Relaxed structures: V3Ga

In V3Ga, every V atom was replaced by Cr, Nb or Mo. Each began in the structure of V3Ga, and the atoms and the lattice relaxed within its symmetry.

Mo3Ga (Pm-3n), held on the lattice of V3Ga, relaxed in PBEsol (VASP):
{"group": "Pm-3n", "cell": {"a": 4.724}, "sites": [["Ga", "2a", 0, 0, 0], ["Mo", "6c", 0, 0.5, 0.25]]}
